Crystal record: Co2AgCu2 (C2/m)

The starting structure is that of Cu (Fm-3m), with 2/5 of the Cu replaced by Co and 1/5 of the Cu replaced by Ag in one ordered arrangement.

PBEsol: plane-wave DFT (GPAW), gave the structure
MACE-MPA-0: machine-learned potential, relaxed for itself

Computing times, on virtual CPUs of a shared server
Method | k-points | One run
PBEsol (GPAW) | 12×12×9 | 8.1 min on 8 CPUs
MACE-MPA-0 | n/a | under 1 s on 1 CPU
One run is the wall time to compute the 5-atom cell from scratch, at fixed geometry with those k-points, plus any analysis of its bands, orbitals and charges, which differs between methods.

The density of states is a broadened average over interpolated bands, and can be 20% or more from the value at the Fermi level itself. Bulk Co2AgCu2 was computed with parallel spins. At its relaxed geometry under PBEsol, the lower of two antiparallel starts ends within 15 meV per magnetic atom, so the true order is left open.

The crystal is monoclinic (C2/m). Its primitive cell in POSCAR format:
Co2AgCu2
1.0
4.015 -1.7675 -0.023
4.015 1.7675 -0.023
-4.0389 0 4.3153
Co Cu Ag
2 2 1
Direct
0.1119 0.1119 0.4233
0.8881 0.8881 0.5767
0.6897 0.6897 0.7863
0.3103 0.3103 0.2137
0.5 0.5 0

At 0 K, MACE-MPA-0 finds no imaginary vibration in a supercell of 40 atoms. In PBEsol it is unstable against its elements.

Property | Method and value
Formation energy (eV/atom) | PBEsol gives 0.273, MACE-MPA-0 gives 0.275
Spin moment per atom (μB) | PBEsol gives 0.66
Volume per atom (Å³) | PBEsol gives 12.18, MACE-MPA-0 gives 12.89
Bulk modulus (GPa) | MACE-MPA-0 gives 128
Density of states at E_F (states/eV per atom) | PBEsol gives 0.93

It has no band gap in PBEsol, and the states at the Fermi level are mainly Co d.